Relaxed structures: Sc3Ti2TaN6

In Sc3Ti2TaN6, one Ti atom in 6 was replaced by V, Nb or W. All runs used one cell of 36 atoms, in which the atoms and the lattice relaxed.

Sc3Ti2TaN6 (C2/m), relaxed in PBEsol:
{"group": "C2/m", "cell": {"a": 5.311, "b": 9.193, "c": 5.354, "beta": 109.27}, "sites": [["N", "4i", 0.2451, 0, 0.7385], ["N", "8j", 0.2466, 0.3328, 0.7381], ["Sc", "2a", 0, 0, 0], ["Sc", "4g", 0, 0.3319, 0], ["Ta", "2d", 0, 0.5, 0.5], ["Ti", "4h", 0, 0.1667, 0.5]]}

V substituting for Ti in Sc3Ti2TaN6 (C2/m), 1 in 6, spin-polarized, relaxed in PBEsol:
36
Lattice="-0.8832 -4.5897 -5.0494 -0.8832 4.5897 -5.0494 7.0689 0 -5.044" pbc="T T T"
N 3.54 -0.001 -13.816
N 5.298 -0.001 -11.413
Sc 3.535 -3.045 -10.095
Sc 3.535 -0.003 -10.095
Sc 3.535 3.052 -10.095
N 1.768 -3.051 -8.784
N -0.893 -1.533 -8.782
N 4.419 -1.531 -8.764
N 1.772 -0.001 -8.777
N -0.883 1.533 -8.769
N 4.419 1.536 -8.775
N 1.761 3.054 -8.774
Ta 2.629 -4.576 -7.571
V 0 -3.056 -7.573
Ti 5.301 -3.059 -7.575
Ti 2.631 -1.544 -7.572
Ta 0 -0.026 -7.573
Ta 5.324 0.014 -7.57
Ti 2.653 1.53 -7.566
Ti 5.323 3.046 -7.569
N 3.534 -3.053 -6.367
N 0.894 -1.533 -6.365
N 6.192 -1.535 -6.367
N 3.53 -0.001 -6.374
N 0.884 1.533 -6.377
N 6.185 1.539 -6.357
N 3.534 3.058 -6.377
Sc 1.759 -3.048 -5.054
Sc -0.878 -1.549 -5.062
Sc 1.764 0.004 -5.036
Sc -0.874 1.542 -5.043
Sc 1.762 3.041 -5.035
N 0.007 -0.007 -3.735
Ti 0.884 -1.506 -2.524
N 1.76 -0.007 -1.313
Sc 0.003 0.004 -0.012

V substituting for Ti in Sc3Ti2TaN6 (C2/m), 1 in 6, spin-polarized, relaxed in r2SCAN (doubtful):
36
Lattice="-0.8911 -4.629 -5.0816 -0.8911 4.629 -5.0816 7.1297 0 -5.0758" pbc="T T T"
N 3.562 -0.001 -13.907
N 5.35 0.001 -11.487
Sc 3.565 -3.07 -10.159
Sc 3.565 0 -10.159
Sc 3.565 3.074 -10.159
N 1.801 -3.084 -8.834
N -0.904 -1.524 -8.836
N 4.457 -1.54 -8.824
N 1.78 0.001 -8.832
N -0.887 1.541 -8.831
N 4.457 1.545 -8.829
N 1.778 3.084 -8.829
Ta 2.659 -4.62 -7.618
Ti 5.35 -3.085 -7.62
Ti 2.662 -1.553 -7.619
Ta 0 -0.012 -7.621
Ta 5.362 0.009 -7.619
Ti 2.671 1.544 -7.617
Ti 5.36 3.076 -7.618
N 3.564 -3.084 -6.408
N 0.904 -1.524 -6.407
N 6.243 -1.545 -6.408
N 3.568 -0.001 -6.412
N 0.887 1.541 -6.412
N 6.22 1.545 -6.403
N 3.564 3.089 -6.413
Sc 1.778 -3.071 -5.083
Sc -0.891 -1.565 -5.1
Sc 1.784 0.006 -5.06
Sc -0.887 1.558 -5.078
Sc 1.782 3.064 -5.061
N -0.011 -0.02 -3.759
Ti 0.891 -1.533 -2.54
V 0.891 1.54 -2.54
N 1.794 -0.02 -1.321
Sc -0.001 0.006 -0.019

Nb substituting for Ti in Sc3Ti2TaN6 (C2/m), 1 in 6, relaxed in PBEsol:
36
Lattice="-0.8872 -4.6057 -5.0686 -0.8872 4.6057 -5.0686 7.0943 0 -5.0621" pbc="T T T"
Sc 5.317 0 -15.196
N 3.55 -0.002 -13.867
N 5.313 0.001 -11.458
Sc 3.547 -3.056 -10.133
Sc 6.206 -1.549 -10.128
Sc 3.547 -0.002 -10.133
Sc 6.205 1.549 -10.138
Sc 3.547 3.058 -10.133
N 1.807 -3.062 -8.839
N -0.914 -1.513 -8.841
N 4.431 -1.538 -8.796
N 1.78 0.001 -8.808
N -0.888 1.54 -8.801
N 4.431 1.54 -8.808
N 1.773 3.066 -8.805
Ta 2.656 -4.602 -7.599
Nb -0.001 -3.067 -7.602
Ti 5.317 -3.07 -7.597
Ti 2.655 -1.54 -7.599
Ta -0.001 -0.009 -7.602
Ta 5.324 0.004 -7.598
Ti 2.663 1.536 -7.6
Ti 5.325 3.066 -7.598
N 3.55 -3.066 -6.389
N 0.913 -1.513 -6.362
N 6.207 -1.54 -6.392
N 3.543 -0.002 -6.398
N 0.887 1.54 -6.403
N 6.174 1.544 -6.358
N 3.55 3.068 -6.401
N 0.894 4.574 -6.361
Sc 1.775 -3.057 -5.059
Sc 1.776 0 -5.07
Sc 1.774 3.057 -5.069
N -0.008 -0.031 -3.774
Ti 0.887 -1.53 -2.533

Nb substituting for Ti in Sc3Ti2TaN6 (C2/m), 1 in 6, relaxed in r2SCAN:
36
Lattice="-0.8928 -4.6371 -5.1022 -0.8928 4.6371 -5.1022 7.1413 0 -5.0961" pbc="T T T"
N 3.569 -0.002 -13.958
N 5.354 0.001 -11.535
Sc 6.247 -4.636 -10.197
Sc 3.57 -3.075 -10.2
Sc 3.57 -0.003 -10.2
Sc 3.57 3.079 -10.2
N 1.826 -3.086 -8.9
N -0.921 -1.516 -8.904
N 4.464 -1.543 -8.852
N 1.787 0.001 -8.866
N -0.891 1.546 -8.857
N 4.463 1.546 -8.867
N 1.788 3.091 -8.862
Nb 0 -3.083 -7.652
Ta 0 -0.018 -7.652
Ta 2.67 -4.63 -7.649
Ti 5.352 -3.091 -7.649
Ti 2.668 -1.554 -7.649
Ta 5.364 0.007 -7.65
Ti 2.682 1.546 -7.65
Ti 5.366 3.083 -7.649
N 3.571 -3.091 -6.432
N 0.921 -1.516 -6.401
N 6.246 -1.546 -6.436
N 3.572 -0.002 -6.443
N 0.89 1.546 -6.448
N 6.208 1.551 -6.398
N 3.57 3.094 -6.446
N 0.907 4.601 -6.402
Sc 1.786 -3.076 -5.093
Sc -0.893 -1.562 -5.102
Sc 1.787 0.001 -5.102
Sc -0.893 1.561 -5.109
Sc 1.786 3.075 -5.101
N -0.015 -0.036 -3.8
Ti 0.893 -1.536 -2.55

W substituting for Ti in Sc3Ti2TaN6 (C2/m), 1 in 6, relaxed in PBEsol:
36
Lattice="-0.8855 -4.5983 -5.0625 -0.8855 4.5983 -5.0625 7.0772 0 -5.0553" pbc="T T T"
Sc 5.305 -0.001 -15.176
N 3.54 -0.004 -13.848
N 5.303 -0.005 -11.441
Sc 3.537 -3.05 -10.12
Sc 3.537 0 -10.12
Sc 3.537 3.054 -10.12
N 1.787 -3.05 -8.832
N -0.911 -1.524 -8.825
N 4.421 -1.531 -8.782
N 1.772 -0.005 -8.799
N -0.884 1.535 -8.792
N 4.426 1.539 -8.795
N 1.762 3.064 -8.795
Ta 2.638 -4.585 -7.591
Ti 5.304 -3.066 -7.587
Ti 2.647 -1.54 -7.592
Ta -0.001 -0.016 -7.593
Ta 5.323 0.013 -7.587
Ti 2.656 1.533 -7.591
Ti 5.313 3.058 -7.586
N 3.535 -3.059 -6.383
N 0.909 -1.524 -6.36
N 6.198 -1.534 -6.383
N 3.535 -0.004 -6.392
N 0.882 1.535 -6.393
N 3.539 3.068 -6.396
N 6.173 1.548 -6.346
Sc 1.769 -3.054 -5.054
Sc -0.882 -1.546 -5.058
Sc 1.77 -0.001 -5.065
Sc -0.885 1.544 -5.069
Sc 1.765 3.053 -5.064
N 0.004 -0.024 -3.767
Ti 0.884 -1.528 -2.53
W 0.884 1.532 -2.53
N 1.765 -0.024 -1.293

W substituting for Ti in Sc3Ti2TaN6 (C2/m), 1 in 6, relaxed in r2SCAN:
36
Lattice="-0.8915 -4.6298 -5.0942 -0.8915 4.6298 -5.0942 7.1249 0 -5.0869" pbc="T T T"
N 3.557 -0.003 -13.932
N 5.344 -0.005 -11.514
Sc 3.561 -3.069 -10.184
Sc 3.561 -0.002 -10.184
Sc 3.561 3.075 -10.184
N 1.812 -3.075 -8.89
N -0.923 -1.523 -8.887
N 1.778 -0.005 -8.853
N 4.459 1.545 -8.85
N 4.455 -1.536 -8.834
N -0.887 1.541 -8.844
N 1.777 3.089 -8.849
Ta 2.647 -4.613 -7.637
W -0.001 -3.077 -7.64
Ti 5.341 -3.085 -7.636
Ti 2.656 -1.557 -7.637
Ta -0.001 -0.03 -7.64
Ta 5.367 0.017 -7.636
Ti 2.673 1.544 -7.637
Ti 5.358 3.073 -7.636
N 3.555 -3.085 -6.423
N 0.921 -1.523 -6.393
N 6.237 -1.54 -6.424
N 3.566 -0.003 -6.435
N 0.885 1.541 -6.436
N 6.202 1.555 -6.383
N 3.559 3.094 -6.439
N 0.894 4.599 -6.394
Sc 1.778 -3.073 -5.085
Sc -0.888 -1.562 -5.099
Sc 1.78 0.002 -5.088
Sc -0.889 1.557 -5.101
Sc 1.777 3.068 -5.087
N -0.005 -0.031 -3.792
Ti 0.89 -1.536 -2.546
Sc 0 0.002 -0.003
